Relaxed structures: Y7Sc7TeSe13

A second Te atom was put on Se sites at different distances from the first, in Te-doped YScSe2. All runs used one cell of 28 atoms, in which the atoms and the lattice relaxed.

Y7Sc7TeSe13 (R3), relaxed in r2SCAN:
{"group": "R3", "cell": {"a": 10.565, "c": 19.545}, "sites": [["Sc", "3a", 0, 0, 0.4993], ["Sc", "9b", 0.0538, 0.7977, 0.1616], ["Sc", "9b", 0.143, 0.4267, 0.4996], ["Se", "3a", 0, 0, 0.7551], ["Se", "9b", 0.047, 0.8097, 0.9111], ["Se", "9b", 0.0539, 0.8171, 0.4199], ["Se", "9b", 0.1429, 0.4296, 0.2458], ["Se", "9b", 0.1489, 0.4295, 0.7574], ["Te", "3a", 0, 0, 0.2437], ["Y", "3a", 0, 0, 0.0002], ["Y", "9b", 0.0479, 0.8081, 0.6674], ["Y", "9b", 0.136, 0.4157, 0.0045]]}

Y7Sc7TeSe13 (R3), relaxed in PBEsol:
{"group": "R3", "cell": {"a": 10.432, "c": 19.303}, "sites": [["Sc", "3a", 0, 0, 0.4999], ["Sc", "9b", 0.0547, 0.7966, 0.1623], ["Sc", "9b", 0.1431, 0.4266, 0.4998], ["Se", "3a", 0, 0, 0.7555], ["Se", "9b", 0.0471, 0.8097, 0.9107], ["Se", "9b", 0.0542, 0.8179, 0.4196], ["Se", "9b", 0.1427, 0.4296, 0.2456], ["Se", "9b", 0.1499, 0.4305, 0.7581], ["Te", "3a", 0, 0, 0.2429], ["Y", "3a", 0, 0, 0.9995], ["Y", "9b", 0.048, 0.8085, 0.6672], ["Y", "9b", 0.1355, 0.415, 0.004]]}

Y7Sc7Te2Se12 (P1), close pair, relaxed in r2SCAN:
28
Lattice="6.0233 -1.1527 -6.5602 -4.0145 -4.638 -6.5545 -1.9962 5.7868 -6.5537" pbc="T T T"
Te 0.077 -0.025 -14.917
Y 3.931 4.517 -13.188
Y -1.997 1.153 -13.111
Y 0.02 -2.427 -13.037
Y 2.113 1.275 -13.039
Se -1.941 -1.2 -11.445
Se 2.011 -1.074 -11.424
Se -0.048 2.279 -11.387
Se -0.006 -4.679 -11.345
Te -4.071 2.331 -11.304
Se 4.088 2.327 -11.315
Sc 1.904 3.4 -9.956
Sc -1.99 -3.414 -9.843
Sc 1.813 -3.222 -9.828
Sc -3.811 -0.258 -9.84
Sc -0.008 -0.068 -9.825
Sc 4.02 0.002 -9.837
Sc -1.884 3.546 -9.712
Se 3.952 -2.322 -8.358
Se -1.992 1.198 -8.323
Se 2 1.161 -8.294
Se 0.068 4.665 -8.279
Se -4.009 -2.406 -8.244
Se -0.057 -2.28 -8.223
Y 2.035 -1.17 -6.561
Y -2.018 -1.053 -6.63
Y -0.018 2.327 -6.551
Se 0.017 -0.003 -4.82

Y7Sc7Te2Se12 (P1), close pair, relaxed in PBEsol:
28
Lattice="5.9436 -1.1406 -6.4809 -3.9606 -4.5772 -6.4767 -1.9729 5.7127 -6.475" pbc="T T T"
Te 0.077 -0.021 -14.764
Y -1.972 1.138 -12.954
Y 3.885 4.473 -13.038
Y 0.032 -2.398 -12.894
Y 2.072 1.241 -12.873
Se -1.901 -1.192 -11.305
Se 1.978 -1.057 -11.277
Se -0.048 2.249 -11.257
Se 0.001 -4.631 -11.205
Se 4.029 2.311 -11.173
Te -4.023 2.298 -11.145
Sc 1.852 3.346 -9.802
Sc -1.969 -3.398 -9.726
Sc 1.775 -3.175 -9.718
Sc -3.747 -0.26 -9.714
Sc -0.003 -0.036 -9.707
Sc 3.964 0 -9.718
Sc -1.836 3.506 -9.63
Se 3.903 -2.311 -8.264
Se -3.951 -2.379 -8.156
Se 1.981 1.14 -8.195
Se -1.974 1.196 -8.227
Se 0.063 4.605 -8.174
Se -0.072 -2.244 -8.128
Y 1.996 -1.151 -6.48
Y -2.005 -1.038 -6.539
Y -0.008 2.292 -6.476
Se 0.007 0.001 -4.76

Y7Sc7Te2Se12 (R3), far pair, relaxed in r2SCAN:
{"group": "R3", "cell": {"a": 10.622, "c": 19.635}, "sites": [["Sc", "3a", 0, 0, 0.5], ["Sc", "9b", 0.0566, 0.2564, 0.1619], ["Sc", "9b", 0.1336, 0.7233, 0.5048], ["Se", "9b", 0.0523, 0.2372, 0.909], ["Se", "9b", 0.0527, 0.2363, 0.4191], ["Se", "9b", 0.1485, 0.719, 0.7576], ["Se", "9b", 0.1497, 0.7194, 0.2476], ["Te", "3a", 0, 0, 0.244], ["Te", "3a", 0, 0, 0.756], ["Y", "3a", 0, 0, 0], ["Y", "9b", 0.0543, 0.2522, 0.6629], ["Y", "9b", 0.1354, 0.721, 0.0037]]}

Y7Sc7Te2Se12 (R3), far pair, relaxed in PBEsol:
{"group": "R3", "cell": {"a": 10.482, "c": 19.413}, "sites": [["Sc", "3a", 0, 0, 0.4999], ["Sc", "9b", 0.0575, 0.2589, 0.1627], ["Sc", "9b", 0.132, 0.7242, 0.504], ["Se", "9b", 0.0522, 0.2363, 0.9082], ["Se", "9b", 0.0525, 0.2356, 0.4186], ["Se", "9b", 0.1493, 0.7188, 0.7585], ["Se", "9b", 0.1503, 0.7191, 0.2481], ["Te", "3a", 0, 0, 0.2429], ["Te", "3a", 0, 0, 0.7571], ["Y", "3a", 0, 0, 0], ["Y", "9b", 0.0542, 0.2522, 0.6633], ["Y", "9b", 0.1354, 0.7209, 0.0034]]}

YScSe2 (R3), relaxed in r2SCAN:
{"group": "R3", "cell": {"a": 10.515, "c": 19.401}, "sites": [["Sc", "3a", 0, 0, 0.5], ["Sc", "9b", 0.0476, 0.2381, 0.1668], ["Sc", "9b", 0.1429, 0.7143, 0.5001], ["Se", "3a", 0, 0, 0.2448], ["Se", "3a", 0, 0, 0.7552], ["Se", "9b", 0.0476, 0.2381, 0.4219], ["Se", "9b", 0.0476, 0.2381, 0.9114], ["Se", "9b", 0.1428, 0.7143, 0.2448], ["Se", "9b", 0.1428, 0.7143, 0.7552], ["Y", "3a", 0, 0, 0.9999], ["Y", "9b", 0.0476, 0.2381, 0.6666], ["Y", "9b", 0.1429, 0.7142, 0.9999]]}

YScSe2 (R3), relaxed in PBEsol:
{"group": "R3", "cell": {"a": 10.385, "c": 19.17}, "sites": [["Sc", "3a", 0, 0, 0.4999], ["Sc", "9b", 0.0475, 0.8093, 0.1665], ["Sc", "9b", 0.1431, 0.4288, 0.5001], ["Se", "3a", 0, 0, 0.2445], ["Se", "3a", 0, 0, 0.7554], ["Se", "9b", 0.0476, 0.8095, 0.9112], ["Se", "9b", 0.0478, 0.8097, 0.4222], ["Se", "9b", 0.1428, 0.4286, 0.7556], ["Se", "9b", 0.143, 0.4286, 0.2445], ["Y", "3a", 0, 0, 0], ["Y", "9b", 0.0478, 0.8093, 0.6667], ["Y", "9b", 0.1428, 0.4284, 0]]}
